Computed properties of Hf2SiGe (Pmc21)

Hf2SiGe was derived from TiSi (Pnma) by making a 1 + 1 superlattice of Si and Ge (010) planes, then replacing Ti by Hf.

We optimised the atoms and lattice with plane-wave PBEsol in GPAW, keeping the symmetry. For comparison we relaxed it with the machine-learned potential PET-OMat-S.

Computing times, on virtual CPUs of a shared Intel Xeon server
Method | k-points | One run
PBEsol (GPAW) | 10×8×6 | 3.2 min on 6 CPUs
r2SCAN (VASP) | 10×8×6 | not given
PET-OMat-S | n/a | under 1 s on 1 CPU
One run is the wall time to compute the 8-atom cell from scratch, at fixed geometry with those k-points, plus any analysis of its bands, orbitals and charges, which differs between methods.

The density of states is a broadened average over interpolated bands, and can be 20% or more from the value at the Fermi level itself.

The crystal is orthorhombic (Pmc21). Its primitive cell in JSON:
{"lattice_angstrom": [[0.0, 0.0, 3.8325], [5.2595, 0.0, 0.0], [0.0, 6.8776, 0.0]], "species": ["Ge", "Ge", "Si", "Si", "Hf", "Hf", "Hf", "Hf"], "fractional": [[0.25, 0.3516, 0.955], [0.25, 0.1484, 0.455], [0.75, 0.6479, 0.0459], [0.75, 0.8521, 0.5459], [0.25, 0.8669, 0.8231], [0.75, 0.1257, 0.1759], [0.75, 0.3743, 0.6759], [0.25, 0.6331, 0.3231]]}

At 0 K, PET-OMat-S finds no imaginary vibration in a supercell of 64 atoms.

Property | PBEsol | PET-OMat-S
Formation energy (eV/atom) | −0.801 | −0.705
Volume per atom (Å³) | 17.33 | 17.81
Bulk modulus (GPa) | n/a | 138
Density of states at E_F (states/eV per atom) | 0.20 | n/a

It has no band gap in PBEsol, and the states at the Fermi level are mainly Hf d.